Relaxed structures: Si9Ge3N16

One point defect at a time was put into Si9Ge3N16: N vacancy (site 6 of 16); N vacancy (site 7 of 16); N vacancy (site 8 of 16). The perfect cell has 28 atoms. Its lattice was held, and the atoms relaxed.

A neutral N vacancy (site 6 of 16) in Si9Ge3N16 (P1), 28-atom cell, spin-polarized, relaxed in LDA (VASP):
27
Lattice="-0.0023 -0.0177 5.6765 7.8368 -0.0035 -0.0032 3.9154 6.8094 -0.0228" pbc="T T T"
N 0.057 0.012 0.01
N 7.845 4.458 0.779
Si 6.255 3.855 1.024
Ge 8.099 6.241 1.069
Si 9.179 3.423 1.16
N 2.457 0.011 1.329
N 6.575 2.18 1.283
N 10.449 4.601 1.386
N 5.534 4.527 2.498
N 8.981 2.646 2.722
Si 5.519 6.278 2.721
N 8.929 6.511 2.684
Si 10.429 5.631 2.791
N 11.708 6.781 2.811
Ge 7.296 1.82 3.037
N 3.941 2.243 3.61
Si 5.277 3.351 3.75
Si 4.144 0.55 3.929
Si 2.333 2.894 3.959
N 2.484 0.035 4.148
N 2.684 4.576 4.139
N 5.216 4.079 5.344
N 5.032 0.306 5.405
N 1.724 2.323 5.512
Si 1.67 0.586 5.605
Si 6.569 1.089 5.631
Ge 3.64 5.014 5.628

A neutral N vacancy (site 7 of 16) in Si9Ge3N16 (P1), 28-atom cell, spin-polarized, relaxed in LDA (VASP):
27
Lattice="-0.0023 -0.0177 5.6765 7.8368 -0.0035 -0.0032 3.9154 6.8094 -0.0228" pbc="T T T"
N 7.832 4.477 0.779
Si 9.214 3.496 1.101
Si 6.264 3.838 1.098
Ge 8.043 6.249 1.111
N 6.582 2.16 1.299
N 10.461 4.682 1.344
N 6.244 6.746 1.321
N 9.075 2.754 2.645
N 5.653 4.411 2.641
N 8.955 6.519 2.707
Ge 7.608 1.612 2.765
Si 10.484 5.627 2.78
Si 5.426 6.146 2.763
N 3.92 2.258 3.633
Si 4.114 0.566 3.939
Si 2.35 2.924 3.937
Si 5.302 3.279 3.922
N 2.414 0.043 4.134
N 6.562 2.147 4.191
N 2.674 4.611 4.15
N 4.933 0.335 5.458
N 1.749 2.354 5.495
N 5.164 4.107 5.46
N 7.82 0.082 5.578
Si 1.63 0.622 5.6
Si 6.459 1.164 5.59
Ge 3.643 5.086 5.607

A neutral N vacancy (site 8 of 16) in Si9Ge3N16 (P1), 28-atom cell, spin-polarized, relaxed in LDA (VASP):
27
Lattice="-0.0023 -0.0177 5.6765 7.8368 -0.0035 -0.0032 3.9154 6.8094 -0.0228" pbc="T T T"
N 7.864 4.426 0.788
Si 9.268 3.44 1.085
Si 6.26 3.873 1.099
Ge 8.053 6.221 1.079
N 6.565 2.186 1.296
N 6.303 6.748 1.315
N 10.445 4.676 1.368
N 9.19 2.594 2.622
N 5.645 4.456 2.623
N 8.863 6.519 2.703
Ge 7.554 1.718 2.776
Si 10.371 5.646 2.798
Si 5.523 6.177 2.757
N 3.889 6.72 2.774
Si 4.029 0.553 3.942
Si 2.602 2.815 3.907
Si 5.206 3.39 3.932
N 2.664 4.584 4.134
N 6.441 2.173 4.154
N 6.334 6.716 4.187
N 4.919 0.366 5.44
N 1.873 2.317 5.469
N 5.139 4.162 5.496
N 7.807 0.131 5.606
Si 1.636 0.594 5.612
Si 6.442 1.187 5.579
Ge 3.593 5.137 5.612
